Relaxed structures: YMo6S8

One point defect at a time was put into YMo6S8: Y-on-Mo antisite; Y interstitial. The perfect cell has 30 atoms. Its lattice was held, and the atoms relaxed.

YMo6S8 (R-3), relaxed in r2SCAN+rVV10:
{"group": "R-3", "cell": {"a": 9.079, "c": 11.305}, "sites": [["Mo", "18f", 0.0178, 0.1763, 0.4021], ["S", "6c", 0, 0, 0.2381], ["S", "18f", 0.0035, 0.6236, 0.7497], ["Y", "3a", 0, 0, 0]]}

A neutral Y-on-Mo antisite in YMo6S8 (R-3), 30-atom cell, relaxed in r2SCAN:
30
Lattice="4.5717 7.9184 0 9.1434 0 0 0 -5.279 -7.5438" pbc="T T T"
Y 8.161 1.967 -6.778
S 10.262 -2.65 -6.672
Mo 8.263 -1.268 -6.695
Mo 10.648 -0.158 -6.724
S 10.863 2.275 -6.623
S 4.51 -2.778 -6.474
S 6.199 0.237 -6.518
S 4.735 2.749 -4.92
S 2.924 -0.426 -4.759
S 7.435 -2.345 -4.677
Mo 9.845 -1.451 -4.556
Mo 7.679 0.031 -4.496
Mo 10.125 1.15 -4.497
S 8.199 2.595 -4.3
Y 4.525 -2.552 -3.73
Mo 3.752 1.458 -3.154
Mo 6.137 2.522 -2.952
Mo 4.001 4.05 -3.009
S 5.727 -0.019 -2.905
S 10.939 3.055 -2.929
S 6.36 4.936 -2.776
S 9.224 -0.101 -2.666
S 2.784 0.403 -1.31
S 9.092 5.33 -0.977
Mo 5.197 1.235 -0.882
S 7.419 2.26 -0.863
Mo 3.044 2.758 -0.868
S 3.437 5.266 -0.925
Mo 5.424 3.852 -0.742
Y 13.389 7.849 -0.011

A neutral Y-on-Mo antisite in YMo6S8 (R-3), 30-atom cell, relaxed in PBEsol:
30
Lattice="4.4831 7.765 0 8.9663 0 0 0 -5.1767 -7.5065" pbc="T T T"
Mo 8.075 -1.239 -6.694
Mo 10.469 -0.173 -6.733
Y 8.024 1.939 -6.727
S 10.041 -2.638 -6.616
S 10.692 2.231 -6.585
S 6.036 0.262 -6.457
S 4.438 -2.713 -6.445
S 4.631 2.685 -4.882
S 2.877 -0.44 -4.764
S 7.261 -2.303 -4.686
Mo 9.648 -1.453 -4.526
Mo 7.479 0.061 -4.455
Mo 9.951 1.154 -4.469
S 8.051 2.576 -4.277
Y 4.454 -2.492 -3.719
Mo 3.638 1.396 -3.149
Mo 3.911 3.999 -3.01
S 5.609 -0.03 -2.86
Mo 6.043 2.458 -2.948
S 10.701 3.003 -2.879
S 9.04 -0.097 -2.665
S 6.245 4.851 -2.742
S 2.695 0.372 -1.301
S 8.912 5.239 -0.998
S 12.33 5.18 -0.958
Mo 5.109 1.184 -0.857
S 7.297 2.212 -0.877
Mo 2.949 2.71 -0.828
Mo 5.346 3.806 -0.721
Y 13.236 7.673 -0.014

A neutral Y-on-Mo antisite in YMo6S8 (R-3), 30-atom cell, relaxed in r2SCAN+rVV10:
30
Lattice="4.5393 7.8622 0 9.0785 0 0 0 -5.2415 -7.5369" pbc="T T T"
Y 8.111 1.976 -6.76
S 10.182 -2.65 -6.664
Mo 8.193 -1.257 -6.698
Mo 10.579 -0.157 -6.724
S 10.813 2.268 -6.612
S 4.478 -2.763 -6.466
S 6.131 0.259 -6.509
S 4.697 2.729 -4.91
S 2.916 -0.434 -4.764
S 7.363 -2.339 -4.689
Mo 9.772 -1.449 -4.554
Mo 7.609 0.036 -4.497
Mo 10.059 1.147 -4.495
S 8.14 2.591 -4.291
Y 4.518 -2.542 -3.726
Mo 3.715 1.437 -3.152
Mo 3.965 4.028 -3.006
S 5.688 -0.032 -2.895
Mo 6.096 2.503 -2.947
S 10.843 3.036 -2.913
S 6.319 4.913 -2.764
S 9.149 -0.1 -2.67
S 2.744 0.377 -1.314
S 9.024 5.305 -0.976
Mo 5.165 1.217 -0.879
S 7.381 2.241 -0.869
Mo 3.011 2.734 -0.86
S 3.402 5.239 -0.934
Mo 5.388 3.831 -0.737
Y 13.354 7.785 -0.011

A neutral Y interstitial in YMo6S8 (R-3), 30-atom cell, relaxed in r2SCAN:
31
Lattice="4.5717 7.9184 0 9.1434 0 0 0 -5.279 -7.5438" pbc="T T T"
S 10.059 -2.393 -6.969
Mo 8.17 -1.103 -6.802
Mo 10.658 -0.029 -6.775
S 6.266 0.467 -6.552
Mo 8.507 1.477 -6.616
S 10.848 2.387 -6.488
S 4.563 -2.532 -6.396
Y 2.299 -3.928 -5.632
S 4.604 2.589 -4.872
S 7.462 -2.332 -4.782
Mo 9.801 -1.422 -4.652
S 2.898 -0.412 -4.716
Mo 7.65 0.084 -4.494
Mo 10.138 1.159 -4.467
S 8.249 2.447 -4.3
Y 4.989 -2.366 -3.677
Mo 3.966 4.017 -3.036
S 6.359 4.896 -2.963
Mo 3.713 1.381 -2.915
Mo 6.11 2.469 -2.922
S 10.912 3.028 -2.854
S 9.245 -0.146 -2.676
S 5.749 0.021 -2.719
S 12.56 5.314 -1.006
S 9.064 5.48 -1.049
S 7.397 2.306 -0.871
S 2.807 0.439 -0.761
Mo 3.056 2.866 -0.803
Mo 5.452 3.953 -0.81
Mo 5.2 1.318 -0.689
Y 13.325 7.699 -0.046

A neutral Y interstitial in YMo6S8 (R-3), 30-atom cell, relaxed in PBEsol:
31
Lattice="4.4831 7.765 0 8.9663 0 0 0 -5.1767 -7.5065" pbc="T T T"
S 9.832 -2.361 -6.945
Mo 7.972 -1.084 -6.794
Mo 10.495 -0.033 -6.759
Mo 8.348 1.494 -6.583
S 6.126 0.499 -6.495
S 4.492 -2.455 -6.385
S 10.673 2.353 -6.416
Y 2.252 -3.856 -5.607
S 7.282 -2.298 -4.796
S 4.495 2.509 -4.827
S 2.862 -0.445 -4.718
Mo 9.607 -1.44 -4.629
Mo 7.459 0.088 -4.454
Mo 9.982 1.139 -4.418
S 8.122 2.417 -4.267
Y 4.832 -2.323 -3.667
Mo 3.879 3.97 -3.048
Mo 3.61 1.319 -2.907
Mo 6.022 2.404 -2.928
S 6.265 4.805 -2.932
S 10.681 2.984 -2.818
S 9.059 -0.168 -2.673
S 5.634 -0.003 -2.67
S 12.321 5.234 -1.036
S 8.896 5.399 -1.033
S 7.274 2.247 -0.888
S 2.724 0.426 -0.774
Mo 2.966 2.828 -0.779
Mo 5.378 3.913 -0.8
Mo 5.109 1.261 -0.659
Y 13.121 7.554 -0.039

A neutral Y interstitial in YMo6S8 (R-3), 30-atom cell, relaxed in r2SCAN+rVV10:
{"group": "P-1", "cell": {"a": 9.079, "b": 9.079, "c": 9.18, "alpha": 90.0, "beta": 119.63, "gamma": 120.0}, "sites": [["Mo", "2i", 0.0609, 0.1186, 0.3483], ["Mo", "2i", 0.0612, 0.6337, 0.8592], ["Mo", "2i", 0.0647, 0.2062, 0.6296], ["Mo", "2i", 0.0861, 0.7057, 0.1561], ["Mo", "2i", 0.2708, 0.5606, 0.1395], ["Mo", "2i", 0.284, 0.0894, 0.6553], ["S", "2i", 0.115, 0.2412, 0.1123], ["S", "2i", 0.1749, 0.8083, 0.6781], ["S", "2i", 0.2408, 0.5068, 0.8547], ["S", "2i", 0.26, 0.1522, 0.8918], ["S", "2i", 0.2623, 0.0001, 0.3884], ["S", "2i", 0.2693, 0.6259, 0.3984], ["S", "2i", 0.3694, 0.3864, 0.6203], ["S", "2i", 0.3729, 0.876, 0.1303], ["Y", "1g", 0, 0.5, 0.5], ["Y", "2i", 0.4387, 0.2207, 0.2405]]}
